Relaxed structures: LiTaO3

In LiTaO3, a fraction x of the Li atoms was replaced by Na. Every composition used one cell of 10 atoms with 2 of these sites, and the atoms and the lattice relaxed.

NaLiTa2O6 (R3), relaxed in r2SCAN:
{"group": "R3", "cell": {"a": 5.284, "c": 14.883}, "sites": [["Li", "3a", 0, 0, 0.3578], ["Na", "3a", 0, 0, 0.639], ["O", "9b", 0.0118, 0.3753, 0.4261], ["O", "9b", 0.0708, 0.7227, 0.9088], ["Ta", "3a", 0, 0, 0.1492], ["Ta", "3a", 0, 0, 0.8493]]}

NaLiTa2O6 (R3), relaxed in r2SCAN+D3(BJ):
{"group": "R3", "cell": {"a": 5.269, "c": 14.719}, "sites": [["Li", "3a", 0, 0, 0.6428], ["Na", "3a", 0, 0, 0.3614], ["O", "9b", 0.0155, 0.6112, 0.4237], ["O", "9b", 0.0405, 0.3457, 0.9077], ["Ta", "3a", 0, 0, 0.1504], ["Ta", "3a", 0, 0, 0.8512]]}
